Monoclinic AlB5N3Sb3 from first principles

AlB5N3Sb3 was derived from AlB5N3P3 (C2; itself made from BN by substitution) by replacing P by Sb.

We optimised the atoms and lattice with plane-wave PBE+D3(BJ) in VASP, keeping the symmetry. We then ran the hybrid HSE06@PBE (GPAW) on the result. For comparison we relaxed it with the machine-learned potential PET-OMat-S+D3(BJ).

Computing times, on virtual CPUs of a shared server
Method | k-points | One run
PBE+D3(BJ) (VASP) | 6×6×3 | not given
r2SCAN+rVV10 (VASP) | 6×6×3 | not given
HSE06@PBE (GPAW) | 4×4×2 | 7.6 min on 4 CPUs
PET-OMat-S+D3(BJ) | n/a | under 1 s on 1 CPU
One run is the wall time to compute the 12-atom cell from scratch, at fixed geometry with those k-points, plus any analysis of its bands, orbitals and charges, which differs between methods.

A machine-learned potential finds that this structure, once disturbed, distorts and gains at least 167 meV per atom.

data_AlB5N3Sb3
_symmetry_space_group_name_H-M 'C2'
_symmetry_Int_Tables_number 5
_cell_length_a 8.82
_cell_length_b 5.06
_cell_length_c 9.976
_cell_angle_alpha 90
_cell_angle_beta 99.06
_cell_angle_gamma 90
loop_
_atom_site_label
_atom_site_fract_x
_atom_site_fract_y
_atom_site_fract_z
B1 0.3547 0.3714 0.0129
B2 0 0.8865 0.5
B3 0.2942 0.0047 0.5023
N1 0.3335 0.299 0.4998
N2 0 0.9688 0
Al1 0 0.3436 0
Sb1 0.2246 0.5759 0.16
Sb2 0 0.299 0.5

At 0 K, PET-OMat-S+D3(BJ) finds it unstable, with imaginary vibration at the zone centre (down to 134i cm⁻¹). In PBE+D3(BJ) it is unstable against its elements.

Property | Method and value
Band gap (eV) | PBE+D3(BJ) gives 0.47, HSE06@PBE gives 0.96
Formation energy (eV/atom) | PBE+D3(BJ) gives 0.180, PET-OMat-S+D3(BJ) gives 0.192
Volume per atom (Å³) | PBE+D3(BJ) gives 18.32, PET-OMat-S+D3(BJ) gives 18.26
Harmonic-mean electron mass (m_e) | PBE+D3(BJ) gives 0.562
Harmonic-mean hole mass (m_e) | PBE+D3(BJ) gives 0.32

In PBE+D3(BJ) the gap is indirect; the valence edge is mainly Sb p.